Tetragonal RuCu from first principles

This crystal was derived from RuIr (P4/mmm; itself made from Ir by substitution) by replacing Ir by Cu.

VASP relaxed the cell in PBE, with PBE PAW potentials (Cu, Ru_pv), a 500 eV cutoff, Gaussian smearing of 0.1 eV. That geometry also served for MS2 (GPAW). A copy was also relaxed with the machine-learned potential MACE-MPA-0.

Computing times, on virtual CPUs of a shared server
Method | k-points | One run
PBE (VASP) | 15×15×11 | not given
MS2 (GPAW) | 15×15×11 | 2.3 min on 2 CPUs
MACE-MPA-0 | n/a | under 1 s on 1 CPU
One run is the wall time to compute the 2-atom cell from scratch, at fixed geometry with those k-points, plus any analysis of its bands, orbitals and charges, which differs between methods.

The density of states is a broadened average over interpolated bands, and can be 20% or more from the value at the Fermi level itself. PBE: This metal's shear constants change too much with the k-mesh or smearing to give. The Fermi velocity is from interpolated bands, which at times puts it 10 to 20% too low.

The crystal is tetragonal (P4/mmm). Its primitive cell in extended XYZ format, in Å:
2
Lattice="2.5586 0 0 0 2.5586 0 0 0 4.0105" pbc="T T T"
Ru 1.279 1.279 2.005
Cu 0 0 0

At 0 K, MACE-MPA-0 finds no imaginary vibration in a supercell of 64 atoms. In PBE it is unstable against its elements.

Property | PBE | MACE-MPA-0 | MS2
Formation energy (eV/atom) | 0.379 | 0.377 | n/a
Volume per atom (Å³) | 13.13 | 12.99 | n/a
Bulk modulus (GPa) | 208 | 204 | n/a
Density of states at E_F (states/eV per atom) | 1.44 | n/a | 1.29
Highest phonon at Γ (cm⁻¹) | 242 | 220 | n/a
Mean Fermi velocity (10⁵ m/s) | 3.6 | n/a | 3.8

It has no band gap in PBE, and the states at the Fermi level are mainly Ru d.